Relaxed structures: YF3

In YF3, every Y atom was replaced by Sc, La or Lu. Each began in the structure of YF3, and the atoms and the lattice relaxed within its symmetry.

YF3 (P63/mmc), unstable to distortion according to a learned potential, relaxed in HSE06 (our DFT code):
{"group": "P6_3/mmc", "cell": {"a": 3.93, "c": 6.935}, "sites": [["F", "2b", 0, 0, 0.25], ["F", "4f", "1/3", "2/3", 0.5763], ["Y", "2c", "1/3", "2/3", 0.25]]}

YF3 (P63/mmc), unstable to distortion according to a learned potential, relaxed in BEEF-vdW (VASP):
{"group": "P6_3/mmc", "cell": {"a": 3.99, "c": 7.027}, "sites": [["F", "2b", 0, 0, 0.25], ["F", "4f", "1/3", "2/3", 0.5757], ["Y", "2c", "1/3", "2/3", 0.25]]}

ScF3 (P63/mmc), unstable to distortion according to a learned potential, relaxed in HSE06 (our DFT code):
{"group": "P6_3/mmc", "cell": {"a": 3.772, "c": 6.468}, "sites": [["F", "2b", 0, 0, 0.25], ["F", "4f", "1/3", "2/3", 0.5697], ["Sc", "2c", "1/3", "2/3", 0.25]]}

ScF3 (P63/mmc), unstable to distortion according to a learned potential, relaxed in r2SCAN (our DFT code):
{"group": "P6_3/mmc", "cell": {"a": 3.753, "c": 6.478}, "sites": [["F", "2b", 0, 0, 0.25], ["F", "4f", "1/3", "2/3", 0.5713], ["Sc", "2c", "1/3", "2/3", 0.25]]}

ScF3 (P63/mmc), unstable to distortion according to a learned potential, relaxed in BEEF-vdW (VASP):
{"group": "P6_3/mmc", "cell": {"a": 3.846, "c": 6.56}, "sites": [["F", "2b", 0, 0, 0.25], ["F", "4f", "1/3", "2/3", 0.5688], ["Sc", "2c", "1/3", "2/3", 0.25]]}

LaF3 (P63/mmc), unstable to distortion according to a learned potential, relaxed in BEEF-vdW (VASP):
{"group": "P6_3/mmc", "cell": {"a": 4.223, "c": 7.424}, "sites": [["F", "2b", 0, 0, 0.25], ["F", "4f", "1/3", "2/3", 0.5783], ["La", "2c", "1/3", "2/3", 0.25]]}

LuF3 (P63/mmc), unstable to distortion according to a learned potential, relaxed in HSE06 (our DFT code):
{"group": "P6_3/mmc", "cell": {"a": 3.886, "c": 6.851}, "sites": [["F", "2b", 0, 0, 0.25], ["F", "4f", "1/3", "2/3", 0.5755], ["Lu", "2c", "1/3", "2/3", 0.25]]}

LuF3 (P63/mmc), unstable to distortion according to a learned potential, relaxed in r2SCAN (our DFT code):
{"group": "P6_3/mmc", "cell": {"a": 3.862, "c": 6.826}, "sites": [["F", "2b", 0, 0, 0.25], ["F", "4f", "1/3", "2/3", 0.5763], ["Lu", "2c", "1/3", "2/3", 0.25]]}

LuF3 (P63/mmc), unstable to distortion according to a learned potential, relaxed in BEEF-vdW (VASP):
{"group": "P6_3/mmc", "cell": {"a": 3.954, "c": 6.949}, "sites": [["F", "2b", 0, 0, 0.25], ["F", "4f", "1/3", "2/3", 0.5748], ["Lu", "2c", "1/3", "2/3", 0.25]]}

ScF3 (P63/mmc), held on the lattice of YF3, relaxed in HSE06 (our DFT code):
{"group": "P6_3/mmc", "cell": {"a": 3.93, "c": 6.935}, "sites": [["F", "2b", 0, 0, 0.25], ["F", "4f", "1/3", "2/3", 0.5616], ["Sc", "2c", "1/3", "2/3", 0.25]]}

ScF3 (P63/mmc), held on the lattice of YF3, relaxed in PBEsol (our DFT code):
{"group": "P6_3/mmc", "cell": {"a": 3.902, "c": 6.909}, "sites": [["F", "2b", 0, 0, 0.25], ["F", "4f", "1/3", "2/3", 0.5659], ["Sc", "2c", "1/3", "2/3", 0.25]]}

ScF3 (P63/mmc), held on the lattice of YF3, relaxed in r2SCAN (our DFT code):
{"group": "P6_3/mmc", "cell": {"a": 3.921, "c": 6.934}, "sites": [["F", "2b", 0, 0, 0.25], ["F", "4f", "1/3", "2/3", 0.5652], ["Sc", "2c", "1/3", "2/3", 0.25]]}

ScF3 (P63/mmc), held on the lattice of YF3, relaxed in BEEF-vdW (VASP):
{"group": "P6_3/mmc", "cell": {"a": 3.99, "c": 7.027}, "sites": [["F", "2b", 0, 0, 0.25], ["F", "4f", "1/3", "2/3", 0.5613], ["Sc", "2c", "1/3", "2/3", 0.25]]}
